Relaxed structures: K2NaTlI4

One point defect at a time was put into K2NaTlI4: K vacancy (site 2 of 2); I vacancy (next to 3 K, 2 Na and 1 Tl); O interstitial. The perfect cell has 32 atoms. Its lattice was held, and the atoms relaxed.

K2NaTlI4 (P2/m), relaxed in PBEsol:
{"group": "P2/m", "cell": {"a": 8.365, "b": 4.829, "c": 8.424, "beta": 109.31}, "sites": [["I", "2m", 0.2672, 0, 0.766], ["I", "2n", 0.2602, 0.5, 0.2416], ["K", "1a", 0, 0, 0], ["K", "1f", 0, 0.5, 0.5], ["Na", "1e", 0.5, 0.5, 0], ["Tl", "1g", 0.5, 0, 0.5]]}

A neutral K vacancy (site 2 of 2) in K2NaTlI4 (P2/m), 32-atom cell, relaxed in r2SCAN:
{"group": "C2/m", "cell": {"a": 16.972, "b": 19.595, "c": 9.861, "beta": 125.04}, "sites": [["I", "4i", 0.2282, 0, 0.233], ["I", "4i", 0.2412, 0.5, 0.2426], ["I", "8j", 0.0007, 0.1262, 0.2375], ["I", "8j", 0.0048, 0.3715, 0.2291], ["I", "8j", 0.2418, 0.2505, 0.2435], ["K", "2c", 0, 0, 0.5], ["K", "4h", 0, 0.2547, 0.5], ["K", "8j", 0.2454, 0.3763, 0.9914], ["Na", "2a", 0, 0, 0], ["Na", "2b", 0, 0.5, 0], ["Na", "4g", 0, 0.2507, 0], ["Tl", "8j", 0.2467, 0.3764, 0.5003]]}

A neutral K vacancy (site 2 of 2) in K2NaTlI4 (P2/m), 32-atom cell, relaxed in PBEsol:
{"group": "C2/m", "cell": {"a": 16.73, "b": 19.318, "c": 9.712, "beta": 125.06}, "sites": [["I", "4i", 0.2276, 0, 0.2335], ["I", "4i", 0.2412, 0.5, 0.2451], ["I", "8j", 0.0021, 0.1261, 0.239], ["I", "8j", 0.0056, 0.3711, 0.2288], ["I", "8j", 0.2419, 0.2505, 0.2468], ["K", "2c", 0, 0, 0.5], ["K", "4h", 0, 0.2549, 0.5], ["K", "8j", 0.2453, 0.3761, 0.9917], ["Na", "2a", 0, 0, 0], ["Na", "2b", 0, 0.5, 0], ["Na", "4g", 0, 0.2497, 0], ["Tl", "8j", 0.247, 0.3765, 0.5005]]}

A neutral I vacancy (next to 3 K, 2 Na and 1 Tl) in K2NaTlI4 (P2/m), 32-atom cell, spin-polarized, relaxed in r2SCAN:
31
Lattice="5.6602 0 8.0749 -8.4861 9.7976 -0.0015 -8.4861 -9.7976 -0.0015" pbc="T T T"
Na -12.702 -2.357 0.049
Na -12.702 2.357 0.049
Na -4.136 -2.661 0.087
Na -4.136 2.661 0.087
I -11.355 0 1.842
I -2.956 0 1.8
I -6.964 -7.362 1.926
I -11.353 -4.837 1.904
I -6.915 -2.44 1.859
I -6.915 2.44 1.859
I -11.353 4.837 1.904
I -6.964 7.362 1.926
Tl -5.656 -4.92 4.021
K -9.929 -2.386 4.03
K -1.384 -2.447 3.979
Tl -5.644 0 4.011
K -9.929 2.386 4.03
K -1.384 2.447 3.979
Tl -5.656 4.92 4.021
Tl 2.202 0 4.42
I -4.279 -2.445 6.087
I -4.279 2.445 6.087
I -4.403 -7.343 6.158
I -8.388 -4.877 6.167
I -8.383 0 6.178
I -8.388 4.877 6.167
I -4.403 7.343 6.158
K -11.31 0 8.046
K -2.789 0 8.026
K -2.806 -4.912 8.052
K -2.806 4.912 8.052

A neutral I vacancy (next to 3 K, 2 Na and 1 Tl) in K2NaTlI4 (P2/m), 32-atom cell, spin-polarized, relaxed in PBEsol:
31
Lattice="5.5783 0 7.9499 -8.3648 9.659 -0.0004 -8.3648 -9.659 -0.0004" pbc="T T T"
Na -12.517 -2.354 0.023
Na -12.517 2.354 0.023
Na -4.114 -2.562 0.059
Na -4.114 2.562 0.059
I -11.241 0 1.831
I -2.914 0 1.787
I -6.838 -7.263 1.921
I -11.218 -4.788 1.876
I -6.823 -2.406 1.87
I -6.823 2.406 1.87
I -11.218 4.788 1.876
I -6.838 7.263 1.921
K -1.362 -2.412 3.93
K -1.362 2.412 3.93
Tl -5.575 -4.84 3.964
K -9.792 -2.359 3.962
Tl -5.554 0 3.959
K -9.792 2.359 3.962
Tl -5.575 4.84 3.964
Tl 2.294 0 4.29
I -4.341 -7.246 6.045
I -4.235 -2.416 5.992
I -4.235 2.416 5.992
I -4.341 7.246 6.045
I -8.26 -4.805 6.073
I -8.247 0 6.067
I -8.26 4.805 6.073
K -2.768 -4.849 7.941
K -11.137 0 7.929
K -2.762 0 7.917
K -2.768 4.849 7.941

A neutral O interstitial in K2NaTlI4 (P2/m), 32-atom cell, relaxed in r2SCAN:
33
Lattice="5.6602 0 8.0749 -8.4861 9.7976 -0.0015 -8.4861 -9.7976 -0.0015" pbc="T T T"
Na -12.706 -2.641 0.09
Na -12.706 2.789 0.09
I -11.495 0.074 1.637
I -7.005 -7.3 1.841
I -2.82 0.074 1.769
I -7.005 7.449 1.841
I -11.395 -4.848 1.924
I -2.909 -4.801 1.925
I -7.019 -2.336 1.878
I -7.019 2.485 1.878
Tl -5.508 0.074 3.849
Tl -5.672 -9.723 3.954
Tl -5.731 -4.812 3.975
K -1.386 -2.373 3.995
K -1.386 2.522 3.995
Tl -5.731 4.96 3.975
K -9.965 -2.15 4.084
K -9.965 2.298 4.084
O -9.663 0.074 5.489
I -4.473 -7.214 6.091
I -4.352 -2.391 6.058
I 0.089 0.074 6.131
I -4.352 2.539 6.058
I -4.473 7.362 6.091
I 0.038 -4.87 6.159
I -8.448 -4.779 6.157
I -7.978 0.074 6.465
K -11.215 0.074 7.724
K -2.873 -4.822 8.037
Na 1.394 -2.37 8.041
K -2.848 0.074 7.971
Na 1.394 2.518 8.041
K -2.873 4.97 8.037

A neutral O interstitial in K2NaTlI4 (P2/m), 32-atom cell, relaxed in PBEsol:
33
Lattice="5.5783 0 7.9499 -8.3648 9.659 -0.0004 -8.3648 -9.659 -0.0004" pbc="T T T"
Na -12.516 -2.655 0.073
Na -12.516 2.801 0.073
I -11.367 0.073 1.525
I -6.903 -7.199 1.828
I -2.839 0.073 1.781
I -6.903 7.346 1.828
I -2.868 -4.717 1.916
I -6.917 -2.301 1.855
I -6.917 2.448 1.855
I -2.868 4.863 1.916
Tl -5.589 -9.586 3.873
Tl -5.655 -4.747 3.897
K -1.364 -2.325 3.935
Tl -5.49 0.073 3.85
K -1.364 2.471 3.935
Tl -5.655 4.893 3.897
K -9.806 -2.106 4.026
K -9.806 2.253 4.026
O -9.439 0.073 5.406
I -4.299 -2.37 5.936
I -4.299 2.516 5.936
I -4.427 -7.112 5.972
I 0.046 -4.782 6.047
I -8.319 -4.731 6.047
I 0.127 0.073 6.024
I -4.427 7.258 5.972
I -7.841 0.073 6.535
K -11.069 0.073 7.593
K -2.795 0.073 7.818
K -2.834 -4.759 7.908
Na 1.367 -2.336 7.933
Na 1.367 2.482 7.933
K -2.834 4.905 7.908
